Relaxed structures: WMoN2

One point defect at a time was put into WMoN2: Mo vacancy (site 1 of 2); O interstitial. The perfect cell has 32 atoms. Its lattice was held, and the atoms relaxed.

A neutral O interstitial in WMoN2 (P3m1), 32-atom cell, relaxed in PBEsol (Quantum ESPRESSO):
{"group": "P3m1", "cell": {"a": 5.666, "c": 11.394}, "sites": [["Mo", "1b", "1/3", "2/3", 0.2507], ["Mo", "1b", "1/3", "2/3", 0.4922], ["Mo", "3d", 0.3345, 0.1672, 0.2604], ["Mo", "3d", 0.3355, 0.1677, 0.5001], ["N", "1a", 0, 0, 0.144], ["N", "1a", 0, 0, 0.3786], ["N", "1c", "2/3", "1/3", 0.6315], ["N", "1c", "2/3", "1/3", 0.87], ["N", "3d", 0.0017, 0.5008, 0.3734], ["N", "3d", 0.1615, 0.3231, 0.6227], ["N", "3d", 0.1879, 0.3757, 0.8462], ["N", "3d", 0.5006, 0.0012, 0.1343], ["O", "1a", 0, 0, 0.9414], ["W", "1b", "1/3", "2/3", 0.7263], ["W", "1b", "1/3", "2/3", 0.987], ["W", "3d", 0.3349, 0.1674, 0.7478], ["W", "3d", 0.3504, 0.1752, 0.0197]]}
